Crystal record: Na3AgTa2Sb2O12 (R3)

This crystal was derived from Li2TaNbO6 (R-3; itself made from LiNbO3 by substitution) by replacing Nb by Sb, then replacing Li by Ag, then replacing 75% of the Ag by Na in an ordered pattern.

Structure relaxed by PBE in the program VASP. Relaxed separately: the machine-learned potential SevenNet-0.

Computing times, on virtual CPUs of a shared server
Method | k-points | One run
PBE (VASP) | 5×5×5 | 4.3 min on 2 CPUs
mBJ (VASP) | 5×5×5 | 4.6 min on 6 CPUs
SevenNet-0 | n/a | 1.2 s on 1 CPU
One run is the wall time to compute the 20-atom cell from scratch, at fixed geometry with those k-points, plus any analysis of its bands, orbitals and charges, which differs between methods.

Band gap (eV): PBE gives 2.04
Formation energy (eV/atom): PBE gives −1.954, SevenNet-0 gives −1.981
Volume per atom (Å³): PBE gives 12.12, SevenNet-0 gives 12.14
Bulk modulus (GPa): SevenNet-0 gives 147
Harmonic-mean electron mass (m_e): PBE gives 0.469
Harmonic-mean hole mass (m_e): PBE gives 2.26

In PBE the gap is direct in this ordered cell; the valence edge is mainly Ag d and O p; the conduction edge is mainly Ta d and Sb s.

At 0 K, SevenNet-0 finds no imaginary vibration in a supercell of 80 atoms.

{"space_group": "R3 (No. 146, hexagonal axes)", "abc_angstrom": [5.537, 5.537, 27.387], "angles": [90, 90, 120], "sites": [["Na", "3a", 0, 0, 0.1247], ["Na", "3a", 0, 0, 0.6254], ["Na", "3a", 0, 0, 0.3749], ["Ag", "3a", 0, 0, 0.8758], ["O", "9b", 0.2333, 0.3329, 0.2082], ["O", "9b", 0.3329, 0.2323, 0.0415], ["O", "9b", 0.3295, 0.096, 0.2929], ["O", "9b", 0.0044, 0.4358, 0.1239], ["Sb", "3a", 0, 0, 0.2505], ["Sb", "3a", 0, 0, 0.7498], ["Ta", "3a", 0, 0, 0.0001], ["Ta", "3a", 0, 0, 0.4994]]}

Na has 3 O at 2.39 to 2.40 Å; Ta has 6 O at 1.99 to 2.01 Å; Ag has 3 O at 2.40 Å.